Relaxed structures: BaMg2MnSe4

One point defect at a time was put into BaMg2MnSe4: Mn vacancy; Se vacancy (next to 4 Mg); Ba vacancy. The perfect cell has 32 atoms. Its lattice was held, and the atoms relaxed.

BaMg2MnSe4 (P21/m), spin-polarized, relaxed in PBEsol:
{"group": "P2_1/m", "cell": {"a": 4.086, "b": 13.635, "c": 7.146, "beta": 106.61}, "sites": [["Ba", "2e", 0.1209, 0.25, 0.2418], ["Mg", "4f", 0.3757, 0.0529, 0.7514], ["Mn", "2e", 0.1568, 0.75, 0.3134], ["Se", "2a", 0, 0, 0], ["Se", "2e", 0.4432, 0.25, 0.8865], ["Se", "4f", 0.2598, 0.6069, 0.5196]]}

A neutral Mn vacancy in BaMg2MnSe4 (P21/m), 32-atom cell, spin-polarized, relaxed in PBEsol:
31
Lattice="-2.0432 6.8479 0 8.1727 0 0 0 0 -13.6345" pbc="T T T"
Mg 0.136 5.087 -12.782
Mg 3.973 5.12 -12.78
Se 2.068 3.289 -12.163
Se 6.128 3.309 -12.155
Ba 0.051 1.697 -10.226
Ba 4.056 1.656 -10.226
Mn 6.125 4.789 -10.226
Se 0.022 5.979 -10.226
Se 4.091 6.024 -10.226
Se 2.068 3.289 -8.289
Se 6.128 3.309 -8.297
Mg 0.136 5.087 -7.669
Mg 3.973 5.12 -7.672
Se 2.05 6.821 -6.698
Se 6.109 6.771 -6.737
Mg 1.999 1.693 -6.246
Mg 6.161 1.666 -6.158
Se -0.027 3.574 -5.323
Se 4.094 3.563 -5.311
Se 2.041 0.88 -3.409
Se 6.118 0.877 -3.409
Mn 0.003 2.183 -3.409
Mn 4.072 2.185 -3.409
Ba 2.035 5.241 -3.409
Ba 6.123 5.262 -3.409
Se -0.027 3.574 -1.494
Se 4.094 3.563 -1.506
Mg 6.161 1.666 -0.659
Mg 1.999 1.693 -0.571
Se 2.05 6.821 -0.12
Se 6.109 6.771 -0.08

A neutral Se vacancy (next to 4 Mg) in BaMg2MnSe4 (P21/m), 32-atom cell, spin-polarized, relaxed in PBEsol:
31
Lattice="-2.0432 6.8479 0 8.1727 0 0 0 0 -13.6345" pbc="T T T"
Se 0 0.002 -13.633
Mg -0.289 4.847 -12.759
Mg 4.32 4.842 -12.761
Se 2.064 3.231 -12.188
Se 6.089 2.995 -12.087
Se -0.001 5.985 -10.334
Se 4.086 6.125 -10.347
Mn 2.108 4.681 -10.247
Mn 6.061 4.662 -10.234
Ba 0.043 1.584 -10.127
Ba 4.057 1.591 -9.912
Se 6.163 3.304 -8.26
Se 2.011 3.337 -8.236
Mg -0.015 5.118 -7.576
Mg 4.1 5.113 -7.597
Se -2.043 6.847 -6.817
Se 2.043 6.847 -6.817
Mg 6.144 1.728 -6.059
Mg 2.03 1.732 -6.037
Se -0.033 3.541 -5.375
Se 4.118 3.508 -5.399
Ba 2.072 5.256 -3.724
Ba 6.087 5.264 -3.511
Mn 0.067 2.185 -3.399
Mn 4.022 2.166 -3.386
Se 2.043 0.723 -3.287
Se 6.131 0.862 -3.299
Se 0.039 3.855 -1.549
Se 4.066 3.621 -1.448
Mg 1.811 2.009 -0.874
Mg 6.418 2.003 -0.875

A neutral Ba vacancy in BaMg2MnSe4 (P21/m), 32-atom cell, spin-polarized, relaxed in PBEsol:
31
Lattice="-2.0432 6.8479 0 8.1727 0 0 0 0 -13.6345" pbc="T T T"
Se 4.081 0.044 -13.591
Mg 4.121 5.141 -12.916
Mg -0.032 5.163 -12.915
Se 2.062 3.373 -12.161
Se 6.129 3.368 -12.161
Ba 4.117 1.663 -10.226
Mn 1.997 4.667 -10.226
Mn 6.16 4.717 -10.226
Se -0.002 6.044 -10.226
Se 4.071 5.958 -10.226
Se 2.062 3.373 -8.291
Se 6.129 3.368 -8.291
Mg 4.121 5.141 -7.536
Mg -0.032 5.163 -7.537
Se 4.081 0.044 -6.861
Se 6.127 6.747 -6.537
Mg 2.019 1.676 -6.126
Mg 6.15 1.687 -6.14
Se 0.02 3.542 -5.357
Se 4.064 3.553 -5.353
Se 2.061 0.799 -3.409
Se 6.109 0.818 -3.409
Mn 0.005 2.118 -3.409
Mn 4.079 2.149 -3.409
Ba 2.044 5.191 -3.409
Ba 6.126 5.2 -3.409
Se 0.02 3.542 -1.46
Se 4.064 3.553 -1.464
Mg 2.019 1.676 -0.691
Mg 6.15 1.687 -0.677
Se 6.127 6.747 -0.28
